Relaxed structures: HfO2

One point defect at a time was put into HfO2: Hf vacancy; Hf interstitial. The perfect cell has 24 atoms. Its lattice was held, and the atoms relaxed.

A neutral Hf vacancy in HfO2 (P42/nmc), 24-atom cell, spin-polarized, relaxed in PBE:
{"group": "I-4m2", "cell": {"a": 7.209, "c": 10.529}, "sites": [["Hf", "2b", 0, 0, 0.5], ["Hf", "4f", 0, 0.5, 0.0107], ["Hf", "8h", 0.2482, 0.2518, 0.25], ["O", "8i", 0, 0.2379, 0.3978], ["O", "8i", 0, 0.2575, 0.8888], ["O", "8i", 0, 0.2635, 0.6479], ["O", "8i", 0, 0.2762, 0.1522]]}

A neutral Hf interstitial in HfO2 (P42/nmc), 24-atom cell, relaxed in PBE:
{"group": "I-4m2", "cell": {"a": 7.209, "c": 10.529}, "sites": [["Hf", "2a", 0, 0, 0], ["Hf", "2c", 0, 0.5, 0.25], ["Hf", "2d", 0, 0.5, 0.75], ["Hf", "4e", 0, 0, 0.2606], ["Hf", "8g", 0.2357, 0.2357, 0.5], ["O", "8i", 0, 0.2375, 0.1416], ["O", "8i", 0, 0.243, 0.6389], ["O", "8i", 0, 0.2649, 0.3866], ["O", "8i", 0, 0.2674, 0.8925]]}
